Crystal record: BaSr3Mg2P4 (Cm)

This crystal was modelled from Ba2MgAs2 (Cmc21) by replacing 75% of the Ba by Sr in an ordered pattern, then replacing As by P.

Method
Our DFT code relaxed the cell in r2SCAN, with our DFT code's soft PAW datasets, plane waves to 500 eV, Gaussian smearing of 0.02 eV. That geometry also served for the hybrid HSE06 (VASP). A copy was also relaxed with PBEsol (our DFT code).

Computing times, on virtual CPUs of a shared AMD EPYC server
Method | k-points | One run
r2SCAN (our DFT code) | 6×3×6 | 1.7 min on 1 CPU
PBEsol (our DFT code) | 6×3×6 | 56 s on 1 CPU
mBEEF (VASP) | 6×3×6 | not given
r2SCAN+D3(BJ) (our DFT code) | 6×3×6 | 98 s on 1 CPU
ωB97X (VASP) | 3×2×3 | not given
HSE06 (VASP) | 3×2×3 | not given
One run is the wall time to compute the 10-atom cell from scratch, at fixed geometry with those k-points, plus any analysis of its bands, orbitals and charges, which differs between methods.

The formation energy's elemental references include orthorhombic P.

Structure
data_BaSr3Mg2P4
_symmetry_space_group_name_H-M 'Cm'
_symmetry_Int_Tables_number 8
_cell_length_a 16.3
_cell_length_b 4.352
_cell_length_c 7.87
_cell_angle_alpha 90
_cell_angle_beta 90.84
_cell_angle_gamma 90
loop_
_atom_site_label
_atom_site_fract_x
_atom_site_fract_y
_atom_site_fract_z
Mg1 0.5961 0 0.3544
Mg2 0.4055 0 0.8598
P1 0.8263 0 0.7857
P2 0.173 0 0.2818
P3 0.5591 0 0.7034
P4 0.4448 0 0.1879
Ba1 0.9537 0 0.4996
Sr1 0.0432 0 0.0027
Sr2 0.796 0 0.1577
Sr3 0.2024 0 0.6643

Stability
At 0 K, r2SCAN finds no imaginary vibration at the zone centre.

Properties
Property | r2SCAN | HSE06 | PBEsol
Band gap (eV) | 1.54 | 1.92 | 1.11
Formation energy (eV/atom) | −1.211 | n/a | −1.040
Volume per atom (Å³) | 27.91 | n/a | 27.00
Mean static permittivity | 14.5 | n/a | 15.7

In r2SCAN the gap is indirect; the valence edge is mainly P p. ωB97X typically makes a semiconductor's gap 4.2 eV too wide. The hybrid ωB97X in the program VASP disagrees on the band gap, giving 6.37 eV.